Relaxed structures: HfTiGe2

In HfTiGe2, every Hf atom was replaced by Zr or Ta. Each began in the structure of HfTiGe2, and the atoms and the lattice relaxed within its symmetry.

HfTiGe2 (Pmmn), unstable to distortion according to a learned potential, relaxed in PBEsol (VASP):
{"group": "Pmmn", "origin": 2, "cell": {"a": 3.769, "b": 7.474, "c": 4.801}, "sites": [["Ge", "4e", 0.25, 0.0084, 0.7304], ["Hf", "2a", 0.25, 0.25, 0.2017], ["Ti", "2b", 0.25, 0.75, 0.3024]]}

TaTiGe2 (Pmmn), held on the lattice of HfTiGe2, relaxed in PBEsol (VASP):
{"group": "Pmmn", "origin": 2, "cell": {"a": 3.769, "b": 7.475, "c": 4.801}, "sites": [["Ge", "4e", 0.25, 0.0056, 0.75], ["Ta", "2a", 0.25, 0.25, 0.2497], ["Ti", "2b", 0.25, 0.75, 0.2504]]}
